Relaxed structures: MgTiN2

Films of MgTiN2 with (11-20) faces were cut to different thicknesses. Each has the bulk's composition, and bare surfaces. Indices refer to the conventional cell of the ordered crystal (R-3m). On the cubic axes of the simpler crystal in which Mg and Ti aren't told apart, (11-20) is of the type {110}. The in-plane lattice was held at the bulk's, and all atoms relaxed.

MgTiN2 (R-3m), relaxed in HSE06:
{"group": "R-3m", "cell": {"a": 2.999, "c": 14.908}, "sites": [["Mg", "3a", 0, 0, 0], ["N", "6c", 0, 0, 0.2426], ["Ti", "3b", 0, 0, 0.5]]}

MgTiN2 (R-3m), relaxed in r2SCAN+D3(BJ)-ATM:
{"group": "R-3m", "cell": {"a": 3.003, "c": 14.892}, "sites": [["Mg", "3a", 0, 0, 0], ["N", "6c", 0, 0, 0.2433], ["Ti", "3b", 0, 0, 0.5]]}

The (11-20) surface of MgTiN2 (R-3m), 4.5 Å film, relaxed in HSE06:
12
Lattice="5.2623 0.0003 0 -1.7099 4.9057 0 0 0 15.999" pbc="T T F"
N 1.099 1.174 6.503
Mg -0.855 2.453 6.535
N 2.453 3.732 6.503
Ti 2.631 0 6.642
Mg 0 0 7.999
N 3.438 1.191 7.999
Ti 1.776 2.453 7.999
N 0.114 3.715 7.999
Ti 2.631 0 9.357
N 1.099 1.174 9.496
Mg -0.855 2.453 9.464
N 2.453 3.732 9.496

The (11-20) surface of MgTiN2 (R-3m), 4.5 Å film, relaxed in PBEsol:
12
Lattice="5.2604 -0.0001 0 -1.7097 4.9051 0 0 0 15.999" pbc="T T F"
N 1.084 1.183 6.501
Mg -0.855 2.453 6.522
N 2.467 3.722 6.501
Ti 2.63 0 6.638
Mg 0 0 7.999
N 3.433 1.18 7.999
Ti 1.775 2.452 7.999
N 0.118 3.725 7.999
Ti 2.63 0 9.361
N 1.084 1.183 9.498
Mg -0.855 2.453 9.477
N 2.467 3.722 9.498

The (11-20) surface of MgTiN2 (R-3m), 4.5 Å film, relaxed in r2SCAN:
12
Lattice="5.274 -0.0023 0 -1.7161 4.9235 0 0 0 15.999" pbc="T T F"
N 1.085 1.181 6.502
Mg -0.858 2.462 6.53
N 2.472 3.74 6.502
Ti 2.637 -0.001 6.635
Mg 0 0 7.999
N 3.449 1.189 7.999
Ti 1.779 2.461 7.999
N 0.109 3.732 7.999
Ti 2.637 -0.001 9.364
N 1.085 1.181 9.497
Mg -0.858 2.462 9.469
N 2.472 3.74 9.497

The (11-20) surface of MgTiN2 (R-3m), 4.5 Å film, relaxed in r2SCAN+D3(BJ)-ATM:
12
Lattice="5.258 -0.0033 0 -1.7118 4.9112 0 0 0 15.999" pbc="T T F"
N 1.078 1.18 6.501
Mg -0.856 2.456 6.53
N 2.468 3.728 6.501
Ti 2.629 -0.002 6.634
Mg 0 0 7.999
N 3.439 1.185 7.999
Ti 1.773 2.454 7.999
N 0.107 3.723 7.999
Ti 2.629 -0.002 9.365
N 1.078 1.18 9.497
Mg -0.856 2.456 9.469
N 2.468 3.728 9.497

The (11-20) surface of MgTiN2 (R-3m), 7.5 Å film, relaxed in HSE06:
20
Lattice="5.2623 0.0003 0 -1.7099 4.9057 0 0 0 18.998" pbc="T T F"
N 1.09 1.178 6.508
N 2.462 3.728 6.508
Mg -0.855 2.453 6.557
Ti 2.631 0 6.69
Ti 1.776 2.453 7.842
Mg 0 0 7.972
N 3.432 1.187 7.966
N 0.12 3.719 7.966
Ti 2.631 0 9.499
N 0.999 1.239 9.499
Mg -0.855 2.453 9.499
N 2.554 3.667 9.499
Mg 0 0 11.026
N 3.432 1.187 11.032
N 0.12 3.719 11.032
Ti 1.776 2.453 11.156
Ti 2.631 0 12.308
Mg -0.855 2.453 12.441
N 1.09 1.178 12.49
N 2.462 3.728 12.49

The (11-20) surface of MgTiN2 (R-3m), 7.5 Å film, relaxed in PBEsol:
20
Lattice="5.2604 -0.0001 0 -1.7097 4.9051 0 0 0 18.998" pbc="T T F"
N 1.083 1.178 6.505
Mg -0.855 2.453 6.544
N 2.468 3.727 6.505
Ti 2.63 0 6.688
Ti 1.775 2.452 7.857
Mg 0 0 7.971
N 3.433 1.184 7.974
N 0.118 3.721 7.974
Ti 2.63 0 9.499
N 0.989 1.249 9.499
Mg -0.855 2.453 9.499
N 2.562 3.656 9.499
Mg 0 0 11.027
N 3.433 1.184 11.024
N 0.118 3.721 11.024
Ti 1.775 2.452 11.141
Ti 2.63 0 12.31
N 1.083 1.178 12.493
Mg -0.855 2.453 12.454
N 2.468 3.727 12.493

The (11-20) surface of MgTiN2 (R-3m), 7.5 Å film, relaxed in r2SCAN:
20
Lattice="5.274 -0.0023 0 -1.7161 4.9235 0 0 0 18.998" pbc="T T F"
N 1.08 1.183 6.5
Mg -0.858 2.462 6.546
N 2.478 3.738 6.5
Ti 2.637 -0.001 6.678
Ti 1.779 2.461 7.839
Mg 0 0 7.966
N 3.445 1.19 7.96
N 0.112 3.731 7.96
Ti 2.637 -0.001 9.499
N 0.99 1.243 9.499
Mg -0.858 2.462 9.499
N 2.568 3.678 9.499
Mg 0 0 11.032
N 3.445 1.19 11.038
N 0.112 3.731 11.038
Ti 1.779 2.461 11.159
Ti 2.637 -0.001 12.32
N 1.08 1.183 12.497
Mg -0.858 2.462 12.452
N 2.478 3.738 12.497

The (11-20) surface of MgTiN2 (R-3m), 7.5 Å film, relaxed in r2SCAN+D3(BJ)-ATM:
20
Lattice="5.258 -0.0033 0 -1.7118 4.9112 0 0 0 18.998" pbc="T T F"
N 1.074 1.18 6.504
Mg -0.856 2.456 6.55
N 2.472 3.728 6.504
Ti 2.629 -0.002 6.681
Ti 1.773 2.454 7.847
Mg 0 0 7.971
N 3.436 1.187 7.965
N 0.11 3.721 7.965
Ti 2.629 -0.002 9.499
N 0.984 1.241 9.499
Mg -0.856 2.456 9.499
N 2.562 3.667 9.499
Mg 0 0 11.027
N 3.436 1.187 11.033
N 0.11 3.721 11.033
Ti 1.773 2.454 11.151
Ti 2.629 -0.002 12.317
Mg -0.856 2.456 12.448
N 1.074 1.18 12.494
N 2.472 3.728 12.494

The (11-20) surface of MgTiN2 (R-3m), 10.5 Å film, relaxed in HSE06:
28
Lattice="5.2623 0.0003 0 -1.7099 4.9057 0 0 0 21.9969" pbc="T T F"
N 1.085 1.178 6.507
N 2.467 3.728 6.507
Mg -0.855 2.453 6.55
Ti 2.631 0 6.709
Ti 1.776 2.453 7.793
N 3.438 1.199 7.946
N 0.115 3.707 7.946
Mg 0 0 7.962
N 0.998 1.246 9.513
Mg -0.855 2.453 9.494
N 2.555 3.66 9.513
Ti 2.631 0 9.569
Mg 0 0 10.998
N 3.415 1.173 10.998
Ti 1.776 2.453 10.998
N 0.138 3.733 10.998
Ti 2.631 0 12.428
N 0.998 1.246 12.484
Mg -0.855 2.453 12.503
N 2.555 3.66 12.484
Mg 0 0 14.035
N 3.438 1.199 14.05
N 0.115 3.707 14.05
Ti 1.776 2.453 14.204
Ti 2.631 0 15.288
Mg -0.855 2.453 15.447
N 1.085 1.178 15.489
N 2.467 3.728 15.489

The (11-20) surface of MgTiN2 (R-3m), 10.5 Å film, relaxed in PBEsol:
28
Lattice="5.2604 -0.0001 0 -1.7097 4.9051 0 0 0 21.9969" pbc="T T F"
N 1.079 1.177 6.506
Mg -0.855 2.453 6.541
N 2.471 3.728 6.506
Ti 2.63 0 6.706
Ti 1.775 2.452 7.81
Mg 0 0 7.964
N 3.438 1.197 7.958
N 0.113 3.708 7.958
N 0.991 1.249 9.51
Mg -0.855 2.453 9.495
N 2.56 3.656 9.51
Ti 2.63 0 9.565
Mg 0 0 10.998
N 3.42 1.174 10.998
Ti 1.775 2.452 10.998
N 0.131 3.731 10.998
Ti 2.63 0 12.431
N 0.991 1.249 12.487
Mg -0.855 2.453 12.502
N 2.56 3.656 12.487
Mg 0 0 14.033
N 3.438 1.197 14.039
N 0.113 3.708 14.039
Ti 1.775 2.452 14.187
Ti 2.63 0 15.291
N 1.079 1.177 15.491
Mg -0.855 2.453 15.456
N 2.471 3.728 15.491

The (11-20) surface of MgTiN2 (R-3m), 10.5 Å film, relaxed in r2SCAN:
28
Lattice="5.274 -0.0023 0 -1.7161 4.9235 0 0 0 21.9969" pbc="T T F"
N 1.076 1.183 6.495
Mg -0.858 2.462 6.534
N 2.482 3.738 6.495
Ti 2.637 -0.001 6.691
Ti 1.779 2.461 7.784
N 3.451 1.203 7.936
N 0.107 3.718 7.936
Mg 0 0 7.951
N 0.991 1.248 9.507
Mg -0.858 2.462 9.489
N 2.567 3.673 9.507
Ti 2.637 -0.001 9.563
Mg 0 0 10.998
N 3.43 1.178 10.998
Ti 1.779 2.461 10.998
N 0.128 3.743 10.998
Ti 2.637 -0.001 12.434
N 0.991 1.248 12.49
Mg -0.858 2.462 12.508
N 2.567 3.673 12.49
Mg 0 0 14.046
N 3.451 1.203 14.061
N 0.107 3.718 14.061
Ti 1.779 2.461 14.212
Ti 2.637 -0.001 15.306
N 1.076 1.183 15.502
Mg -0.858 2.462 15.463
N 2.482 3.738 15.502

The (11-20) surface of MgTiN2 (R-3m), 10.5 Å film, relaxed in r2SCAN+D3(BJ)-ATM:
28
Lattice="5.258 -0.0033 0 -1.7118 4.9112 0 0 0 21.9969" pbc="T T F"
N 1.069 1.18 6.502
Mg -0.856 2.456 6.543
N 2.477 3.728 6.502
Ti 2.629 -0.002 6.697
Ti 1.773 2.454 7.797
N 3.441 1.199 7.946
N 0.105 3.709 7.946
Mg 0 0 7.961
N 0.985 1.245 9.51
Mg -0.856 2.456 9.494
N 2.561 3.663 9.51
Ti 2.629 -0.002 9.565
Mg 0 0 10.998
N 3.422 1.176 10.998
Ti 1.773 2.454 10.998
N 0.124 3.732 10.998
Ti 2.629 -0.002 12.432
N 0.985 1.245 12.487
Mg -0.856 2.456 12.503
N 2.561 3.663 12.487
Mg 0 0 14.036
N 3.441 1.199 14.051
N 0.105 3.709 14.051
Ti 1.773 2.454 14.2
Ti 2.629 -0.002 15.3
N 1.069 1.18 15.495
Mg -0.856 2.456 15.454
N 2.477 3.728 15.495

The (11-20) surface of MgTiN2 (R-3m), 13.5 Å film, relaxed in HSE06:
36
Lattice="5.2623 0.0003 0 -1.7099 4.9057 0 0 0 24.9959" pbc="T T F"
N 1.082 1.179 6.507
Mg -0.855 2.453 6.545
N 2.471 3.728 6.507
Ti 2.631 0 6.714
Ti 1.776 2.453 7.774
N 3.439 1.204 7.937
N 0.113 3.702 7.937
Mg 0 0 7.958
N 0.996 1.247 9.521
Mg -0.855 2.453 9.486
N 2.556 3.659 9.521
Ti 2.631 0 9.6
Ti 1.776 2.453 10.936
Mg 0 0 11.001
N 3.416 1.181 10.979
N 0.136 3.725 10.979
Ti 2.631 0 12.498
N 0.996 1.252 12.498
Mg -0.855 2.453 12.498
N 2.557 3.654 12.498
Mg 0 0 13.995
N 3.416 1.181 14.016
N 0.136 3.725 14.016
Ti 1.776 2.453 14.06
Ti 2.631 0 15.395
N 0.996 1.247 15.475
Mg -0.855 2.453 15.51
N 2.556 3.659 15.475
Mg 0 0 17.037
N 3.439 1.204 17.059
N 0.113 3.702 17.059
Ti 1.776 2.453 17.222
Ti 2.631 0 18.281
N 1.082 1.179 18.489
Mg -0.855 2.453 18.451
N 2.471 3.728 18.489

The (11-20) surface of MgTiN2 (R-3m), 13.5 Å film, relaxed in PBEsol:
36
Lattice="5.2604 -0.0001 0 -1.7097 4.9051 0 0 0 24.9959" pbc="T T F"
N 1.077 1.177 6.506
Mg -0.855 2.453 6.538
N 2.474 3.728 6.506
Ti 2.63 0 6.713
Ti 1.775 2.452 7.793
Mg 0 0 7.963
N 3.439 1.202 7.95
N 0.111 3.703 7.95
N 0.99 1.249 9.517
Mg -0.855 2.453 9.489
N 2.561 3.656 9.517
Ti 2.63 0 9.594
Ti 1.775 2.452 10.942
Mg 0 0 11.001
N 3.421 1.182 10.983
N 0.13 3.723 10.983
Ti 2.63 0 12.498
N 0.991 1.252 12.498
Mg -0.855 2.453 12.498
N 2.56 3.653 12.498
Mg 0 0 13.995
N 3.421 1.182 14.013
N 0.13 3.723 14.013
Ti 1.775 2.452 14.054
Ti 2.63 0 15.401
N 0.99 1.249 15.479
Mg -0.855 2.453 15.507
N 2.561 3.656 15.479
Mg 0 0 17.033
N 3.439 1.202 17.046
N 0.111 3.703 17.046
Ti 1.775 2.452 17.203
Ti 2.63 0 18.283
N 1.077 1.177 18.489
Mg -0.855 2.453 18.458
N 2.474 3.728 18.489

The (11-20) surface of MgTiN2 (R-3m), 13.5 Å film, relaxed in r2SCAN:
36
Lattice="5.274 -0.0023 0 -1.7161 4.9235 0 0 0 24.9959" pbc="T T F"
N 1.073 1.183 6.489
Mg -0.858 2.462 6.524
N 2.485 3.739 6.489
Ti 2.637 -0.001 6.691
Ti 1.779 2.461 7.76
Mg 0 0 7.943
N 3.452 1.207 7.921
N 0.106 3.714 7.921
N 0.99 1.249 9.509
Mg -0.858 2.462 9.476
N 2.568 3.672 9.509
Ti 2.637 -0.001 9.589
Ti 1.779 2.461 10.931
Mg 0 0 10.996
N 3.432 1.186 10.974
N 0.126 3.735 10.974
Ti 2.637 -0.001 12.498
N 0.99 1.253 12.498
Mg -0.858 2.462 12.498
N 2.568 3.668 12.498
Mg 0 0 14
N 3.432 1.186 14.022
N 0.126 3.735 14.022
Ti 1.779 2.461 14.065
Ti 2.637 -0.001 15.407
N 0.99 1.249 15.487
Mg -0.858 2.462 15.52
N 2.568 3.672 15.487
Mg 0 0 17.053
N 3.452 1.207 17.074
N 0.106 3.714 17.074
Ti 1.779 2.461 17.236
Ti 2.637 -0.001 18.305
N 1.073 1.183 18.507
Mg -0.858 2.462 18.471
N 2.485 3.739 18.507

The (11-20) surface of MgTiN2 (R-3m), 13.5 Å film, relaxed in r2SCAN+D3(BJ)-ATM:
36
Lattice="5.258 -0.0033 0 -1.7118 4.9112 0 0 0 24.9959" pbc="T T F"
N 1.067 1.18 6.5
Mg -0.856 2.456 6.537
N 2.48 3.728 6.5
Ti 2.629 -0.002 6.702
Ti 1.773 2.454 7.776
N 3.443 1.203 7.935
N 0.104 3.705 7.935
Mg 0 0 7.957
N 0.984 1.246 9.515
Mg -0.856 2.456 9.485
N 2.562 3.662 9.515
Ti 2.629 -0.002 9.593
Ti 1.773 2.454 10.937
Mg 0 0 10.999
N 3.423 1.183 10.979
N 0.123 3.724 10.979
Ti 2.629 -0.002 12.498
N 0.984 1.25 12.498
Mg -0.856 2.456 12.498
N 2.562 3.658 12.498
Mg 0 0 13.996
N 3.423 1.183 14.017
N 0.123 3.724 14.017
Ti 1.773 2.454 14.059
Ti 2.629 -0.002 15.403
N 0.984 1.246 15.481
Mg -0.856 2.456 15.511
N 2.562 3.662 15.481
Mg 0 0 17.039
N 3.443 1.203 17.061
N 0.104 3.705 17.061
Ti 1.773 2.454 17.22
Ti 2.629 -0.002 18.294
N 1.067 1.18 18.496
Mg -0.856 2.456 18.459
N 2.48 3.728 18.496
